Relaxed structures: In3BN2P2

Biaxial strain was applied to In3BN2P2 in the (0001) plane. Positive strain is tensile. Indices refer to the conventional cell of the ordered crystal (P3m1). The atoms and the rest of the lattice relaxed, so that the only stress is the imposed one.

In3BN2P2 (P3m1), relaxed in PBEsol (VASP):
{"group": "P3m1", "cell": {"a": 3.562, "c": 12.238}, "sites": [["B", "1a", 0, 0, 0.7758], ["In", "1a", 0, 0, 0.2751], ["In", "1c", "2/3", "1/3", 0.5097], ["In", "1c", "2/3", "1/3", 0.9631], ["N", "1a", 0, 0, 0.4482], ["N", "1a", 0, 0, 0.9019], ["P", "1c", "2/3", "1/3", 0.1683], ["P", "1c", "2/3", "1/3", 0.7178]]}

In3BN2P2 (P3m1), relaxed in MS1 (VASP):
{"group": "P3m1", "cell": {"a": 3.593, "c": 12.285}, "sites": [["B", "1a", 0, 0, 0.7761], ["In", "1a", 0, 0, 0.2739], ["In", "1c", "2/3", "1/3", 0.509], ["In", "1c", "2/3", "1/3", 0.9634], ["N", "1a", 0, 0, 0.4481], ["N", "1a", 0, 0, 0.9021], ["P", "1c", "2/3", "1/3", 0.1693], ["P", "1c", "2/3", "1/3", 0.718]]}

In3BN2P2 (P3m1), -1.2% biaxial strain in the (0001) plane, relaxed in r2SCAN (VASP):
{"group": "P3m1", "cell": {"a": 3.548, "c": 12.297}, "sites": [["B", "1a", 0, 0, 0.7765], ["In", "1a", 0, 0, 0.2745], ["In", "1c", "2/3", "1/3", 0.5101], ["In", "1c", "2/3", "1/3", 0.964], ["N", "1a", 0, 0, 0.4473], ["N", "1a", 0, 0, 0.9019], ["P", "1c", "2/3", "1/3", 0.1682], ["P", "1c", "2/3", "1/3", 0.7175]]}

In3BN2P2 (P3m1), -1.2% biaxial strain in the (0001) plane, relaxed in PBEsol (VASP):
{"group": "P3m1", "cell": {"a": 3.519, "c": 12.32}, "sites": [["B", "1a", 0, 0, 0.7753], ["In", "1a", 0, 0, 0.2763], ["In", "1c", "2/3", "1/3", 0.5112], ["In", "1c", "2/3", "1/3", 0.9635], ["N", "1a", 0, 0, 0.4479], ["N", "1a", 0, 0, 0.9007], ["P", "1c", "2/3", "1/3", 0.1673], ["P", "1c", "2/3", "1/3", 0.7179]]}

In3BN2P2 (P3m1), -1.2% biaxial strain in the (0001) plane, relaxed in MS1 (VASP):
{"group": "P3m1", "cell": {"a": 3.55, "c": 12.361}, "sites": [["B", "1a", 0, 0, 0.7756], ["In", "1a", 0, 0, 0.2749], ["In", "1c", "2/3", "1/3", 0.5101], ["In", "1c", "2/3", "1/3", 0.9641], ["N", "1a", 0, 0, 0.4476], ["N", "1a", 0, 0, 0.9012], ["P", "1c", "2/3", "1/3", 0.1683], ["P", "1c", "2/3", "1/3", 0.7181]]}

In3BN2P2 (P3m1), -2.4% biaxial strain in the (0001) plane, relaxed in r2SCAN (VASP):
{"group": "P3m1", "cell": {"a": 3.505, "c": 12.374}, "sites": [["B", "1a", 0, 0, 0.7759], ["In", "1a", 0, 0, 0.2756], ["In", "1c", "2/3", "1/3", 0.5115], ["In", "1c", "2/3", "1/3", 0.9645], ["N", "1a", 0, 0, 0.447], ["N", "1a", 0, 0, 0.9007], ["P", "1c", "2/3", "1/3", 0.1673], ["P", "1c", "2/3", "1/3", 0.7176]]}

In3BN2P2 (P3m1), -2.4% biaxial strain in the (0001) plane, relaxed in PBEsol (VASP):
{"group": "P3m1", "cell": {"a": 3.476, "c": 12.414}, "sites": [["B", "1a", 0, 0, 0.7747], ["In", "1a", 0, 0, 0.2778], ["In", "1c", "2/3", "1/3", 0.5128], ["In", "1c", "2/3", "1/3", 0.9636], ["N", "1a", 0, 0, 0.4477], ["N", "1a", 0, 0, 0.8994], ["P", "1c", "2/3", "1/3", 0.1662], ["P", "1c", "2/3", "1/3", 0.7179]]}

In3BN2P2 (P3m1), -2.4% biaxial strain in the (0001) plane, relaxed in MS1 (VASP):
{"group": "P3m1", "cell": {"a": 3.506, "c": 12.445}, "sites": [["B", "1a", 0, 0, 0.7751], ["In", "1a", 0, 0, 0.2762], ["In", "1c", "2/3", "1/3", 0.5116], ["In", "1c", "2/3", "1/3", 0.9643], ["N", "1a", 0, 0, 0.4473], ["N", "1a", 0, 0, 0.9], ["P", "1c", "2/3", "1/3", 0.1673], ["P", "1c", "2/3", "1/3", 0.7182]]}

In3BN2P2 (P3m1), -3.6% biaxial strain in the (0001) plane, relaxed in r2SCAN (VASP):
{"group": "P3m1", "cell": {"a": 3.462, "c": 12.46}, "sites": [["B", "1a", 0, 0, 0.7753], ["In", "1a", 0, 0, 0.2769], ["In", "1c", "2/3", "1/3", 0.513], ["In", "1c", "2/3", "1/3", 0.9648], ["N", "1a", 0, 0, 0.4466], ["N", "1a", 0, 0, 0.8995], ["P", "1c", "2/3", "1/3", 0.1662], ["P", "1c", "2/3", "1/3", 0.7176]]}

In3BN2P2 (P3m1), -3.6% biaxial strain in the (0001) plane, relaxed in PBEsol (VASP):
{"group": "P3m1", "cell": {"a": 3.434, "c": 12.528}, "sites": [["B", "1a", 0, 0, 0.774], ["In", "1a", 0, 0, 0.2797], ["In", "1c", "2/3", "1/3", 0.5146], ["In", "1c", "2/3", "1/3", 0.9635], ["N", "1a", 0, 0, 0.4478], ["N", "1a", 0, 0, 0.8976], ["P", "1c", "2/3", "1/3", 0.1651], ["P", "1c", "2/3", "1/3", 0.7177]]}

In3BN2P2 (P3m1), -3.6% biaxial strain in the (0001) plane, relaxed in MS1 (VASP):
{"group": "P3m1", "cell": {"a": 3.463, "c": 12.54}, "sites": [["B", "1a", 0, 0, 0.7746], ["In", "1a", 0, 0, 0.2776], ["In", "1c", "2/3", "1/3", 0.5134], ["In", "1c", "2/3", "1/3", 0.9643], ["N", "1a", 0, 0, 0.4471], ["N", "1a", 0, 0, 0.8987], ["P", "1c", "2/3", "1/3", 0.1661], ["P", "1c", "2/3", "1/3", 0.7184]]}

In3BN2P2 (P3m1), -3.6% biaxial strain in the (0001) plane, other dimensions held, relaxed in r2SCAN (VASP):
{"group": "P3m1", "cell": {"a": 3.462, "c": 12.225}, "sites": [["B", "1a", 0, 0, 0.7748], ["In", "1a", 0, 0, 0.276], ["In", "1c", "2/3", "1/3", 0.5123], ["In", "1c", "2/3", "1/3", 0.9651], ["N", "1a", 0, 0, 0.4473], ["N", "1a", 0, 0, 0.9006], ["P", "1c", "2/3", "1/3", 0.1665], ["P", "1c", "2/3", "1/3", 0.7173]]}

In3BN2P2 (P3m1), -3.6% biaxial strain in the (0001) plane, other dimensions held, relaxed in PBEsol (VASP):
{"group": "P3m1", "cell": {"a": 3.434, "c": 12.238}, "sites": [["B", "1a", 0, 0, 0.7736], ["In", "1a", 0, 0, 0.278], ["In", "1c", "2/3", "1/3", 0.5136], ["In", "1c", "2/3", "1/3", 0.9644], ["N", "1a", 0, 0, 0.448], ["N", "1a", 0, 0, 0.8994], ["P", "1c", "2/3", "1/3", 0.1654], ["P", "1c", "2/3", "1/3", 0.7175]]}

In3BN2P2 (P3m1), -3.6% biaxial strain in the (0001) plane, other dimensions held, relaxed in MS1 (VASP):
{"group": "P3m1", "cell": {"a": 3.463, "c": 12.285}, "sites": [["B", "1a", 0, 0, 0.7741], ["In", "1a", 0, 0, 0.2765], ["In", "1c", "2/3", "1/3", 0.5126], ["In", "1c", "2/3", "1/3", 0.9649], ["N", "1a", 0, 0, 0.4476], ["N", "1a", 0, 0, 0.8999], ["P", "1c", "2/3", "1/3", 0.1664], ["P", "1c", "2/3", "1/3", 0.7179]]}
